Relaxed structures: Ba2RuPbO6

In Ba2RuPbO6, every Ba atom was replaced by Ca or Sr. Each began in the structure of Ba2RuPbO6, and the atoms and the lattice relaxed within its symmetry.

Sr2RuPbO6 (P4/mmm), held on the lattice of Ba2RuPbO6, spin-polarized, relaxed in PBEsol (VASP):
{"group": "P4/mmm", "cell": {"a": 4.174, "c": 8.409}, "sites": [["O", "2e", 0, 0.5, 0.5], ["O", "2f", 0, 0.5, 0], ["O", "2h", 0.5, 0.5, 0.2723], ["Pb", "1c", 0.5, 0.5, 0], ["Ru", "1d", 0.5, 0.5, 0.5], ["Sr", "2g", 0, 0, 0.2722]]}
